Computed properties of NbVGeS (Imm2)

NbVGeS was built from NbVSiS (Imm2; itself made from NbP by substitution) by replacing Si by Ge.

How was it computed?
The geometry is from PBE (VASP, 500 eV cutoff) under symmetry constraints. Values from the machine-learned potential PET-OMat-S follow a separate relaxation.

Computing times, on virtual CPUs of a shared server
Method | k-points | One run
PBE (VASP) | 13×13×13 | 2.3 min on 2 CPUs
TPSS (VASP) | 13×13×13 | 7.6 min on 2 CPUs
PET-OMat-S | n/a | under 1 s on 1 CPU
One run is the wall time to compute the 4-atom cell from scratch, at fixed geometry with those k-points, plus any analysis of its bands, orbitals and charges, which differs between methods.

The density of states is a broadened average over interpolated bands, and can be 20% or more from the value at the Fermi level itself. The orbitals' densities at the program's own Fermi level add up to more than the PBE density of states. Two such values in three are over 10% too low, and some by half. The formation energy's elemental references include the S8 molecule. The Fermi velocity is from interpolated bands, which at times puts it 10 to 20% too low.

Where are the atoms?
The crystal is orthorhombic (Imm2). Its primitive cell in extended XYZ format, in Å:
4
Lattice="0 -3.4695 0 -3.1912 0 0 1.5956 -1.7348 -5.56" pbc="T T T"
Ge -1.596 -1.735 -4.717
S 0 -1.735 -1.797
V -1.596 -1.735 -0.043
Nb -1.596 -3.47 -2.725

What is known of its stability?
At 0 K, PET-OMat-S finds no imaginary vibration in a supercell of 16 atoms.

What does the calculation predict?
Property | PBE | PET-OMat-S
Formation energy (eV/atom) | −0.596 | −0.550
Volume per atom (Å³) | 15.39 | 15.58
Bulk modulus (GPa) | n/a | 157
Density of states at E_F (states/eV per atom) | 0.26 | n/a
Mean Fermi velocity (10⁵ m/s) | 3.1 | n/a

It has no band gap in PBE, and the states at the Fermi level are mainly V d and Nb d.